Relaxed structures: Hf3ZrRu4

In Hf3ZrRu4, every Hf atom was replaced by Sc, Ti or Lu. Each began in the structure of Hf3ZrRu4, and the atoms and the lattice relaxed within its symmetry.

Sc3ZrRu4 (C2/m), relaxed in PBEsol:
{"group": "C2/m", "cell": {"a": 8.996, "b": 6.367, "c": 10.057, "beta": 116.56}, "sites": [["Ru", "8j", 0.0618, 0.2515, 0.8739], ["Ru", "8j", 0.1867, 0.2517, 0.6238], ["Sc", "4i", 0.0593, 0, 0.3727], ["Sc", "4i", 0.185, 0, 0.1241], ["Sc", "4i", 0.1878, 0.5, 0.1213], ["Zr", "4i", 0.0635, 0.5, 0.3724]]}

Ti3ZrRu4 (C2/m), relaxed in PBEsol:
{"group": "C2/m", "cell": {"a": 8.768, "b": 6.194, "c": 9.78, "beta": 116.57}, "sites": [["Ru", "8j", 0.0591, 0.2528, 0.8698], ["Ru", "8j", 0.1848, 0.2463, 0.62], ["Ti", "4i", 0.0621, 0, 0.378], ["Ti", "4i", 0.0665, 0.5, 0.3787], ["Ti", "4i", 0.1874, 0.5, 0.1289], ["Zr", "4i", 0.1909, 0, 0.1279]]}

Lu3ZrRu4 (C2/m), relaxed in PBEsol:
{"group": "C2/m", "cell": {"a": 9.26, "b": 6.541, "c": 10.319, "beta": 116.64}, "sites": [["Lu", "4i", 0.0613, 0, 0.3749], ["Lu", "4i", 0.1862, 0, 0.1246], ["Lu", "4i", 0.1886, 0.5, 0.1249], ["Ru", "8j", 0.0597, 0.2555, 0.8695], ["Ru", "8j", 0.1851, 0.2551, 0.6203], ["Zr", "4i", 0.063, 0.5, 0.3748]]}

Ti3ZrRu4 (C2/m), held on the lattice of Hf3ZrRu4, relaxed in r2SCAN:
{"group": "C2/m", "cell": {"a": 9.157, "b": 6.471, "c": 10.236, "beta": 116.57}, "sites": [["Ru", "8j", 0.065, 0.2456, 0.8804], ["Ru", "8j", 0.1891, 0.247, 0.6306], ["Ti", "4i", 0.0566, 0, 0.3702], ["Ti", "4i", 0.1828, 0, 0.1216], ["Ti", "4i", 0.1886, 0.5, 0.1206], ["Zr", "4i", 0.0635, 0.5, 0.3717]]}

Ti3ZrRu4 (C2/m), held on the lattice of Hf3ZrRu4, relaxed in PBEsol:
{"group": "C2/m", "cell": {"a": 9.094, "b": 6.427, "c": 10.163, "beta": 116.58}, "sites": [["Ru", "8j", 0.065, 0.2457, 0.8804], ["Ru", "8j", 0.1891, 0.247, 0.6306], ["Ti", "4i", 0.0569, 0, 0.3703], ["Ti", "4i", 0.183, 0, 0.1216], ["Ti", "4i", 0.1885, 0.5, 0.1208], ["Zr", "4i", 0.0633, 0.5, 0.3718]]}
